Relaxed structures: UPS

Films of UPS with (100) faces were cut to different thicknesses. Each has the bulk's composition, and bare surfaces. The in-plane lattice was held at the bulk's, and all atoms relaxed.

The (100) surface of UPS (P4/nmm), 11.1 Å film, spin-polarized, relaxed in PBEsol:
18
Lattice="3.7129 0 0 0 7.7561 0 0 0 22.273" pbc="T T F"
S 0 4.818 6.364
P 1.856 0.146 6.619
U 0 2.184 6.704
U 1.856 5.538 8.179
P 0 0.007 8.401
S 1.856 2.808 8.457
S 0 4.962 10.129
P 1.856 7.734 10.077
U 0 2.166 10.293
U 1.856 5.59 11.98
S 1.856 2.794 12.144
P 0 0.022 12.196
S 0 4.948 13.816
P 1.856 7.749 13.872
U 0 2.218 14.094
U 1.856 5.572 15.569
P 0 7.61 15.654
S 1.856 2.938 15.909

The (100) surface of UPS (P4/nmm), 14.8 Å film, spin-polarized, relaxed in PBEsol:
24
Lattice="3.7129 0 0 0 7.7561 0 0 0 25.9823" pbc="T T F"
S 0 4.823 6.379
P 1.856 0.131 6.664
U 0 2.189 6.704
U 1.856 5.535 8.203
P 0 0.004 8.389
S 1.856 2.809 8.449
S 0 4.962 10.149
P 1.856 7.735 10.14
U 0 2.172 10.266
U 1.856 5.569 12.015
P 0 0 12.13
S 1.856 2.795 12.099
P 1.856 0 13.852
S 0 4.961 13.884
U 0 2.187 13.967
U 1.856 5.584 15.716
P 0 0.021 15.843
S 1.856 2.794 15.833
S 0 4.947 17.534
P 1.856 7.752 17.593
U 0 2.221 17.78
U 1.856 5.567 19.278
P 0 7.625 19.318
S 1.856 2.934 19.604
